Relaxed structures: SnO2

In SnO2, a fraction x of the Sn atoms was replaced by Zr. Every composition used one cell of 12 atoms with 4 of these sites, and the atoms and the lattice relaxed.

ZrSn3O8 (I-42m), unstable to distortion according to a learned potential, relaxed in PBE:
{"group": "I-42m", "cell": {"a": 5.1, "c": 10.942}, "sites": [["O", "8i", 0.2232, 0.2232, 0.661], ["O", "8i", 0.2417, 0.2417, 0.9109], ["Sn", "2a", 0, 0, 0], ["Sn", "4d", 0, 0.5, 0.25], ["Zr", "2b", 0, 0, 0.5]]}

ZrSnO4 (I41/a), unstable to distortion according to a learned potential, relaxed in PBE:
{"group": "I4_1/a", "origin": 2, "cell": {"a": 5.129, "c": 10.747}, "sites": [["O", "16f", 0.2085, 0.4801, 0.784], ["Sn", "4a", 0, 0.25, 0.125], ["Zr", "4b", 0, 0.25, 0.625]]}

Zr3SnO8 (I-42m), relaxed in PBE:
{"group": "I-42m", "cell": {"a": 5.128, "c": 10.656}, "sites": [["O", "8i", 0.2196, 0.2196, 0.8427], ["O", "8i", 0.2375, 0.2375, 0.595], ["Sn", "2b", 0, 0, 0.5], ["Zr", "2a", 0, 0, 0], ["Zr", "4d", 0, 0.5, 0.25]]}
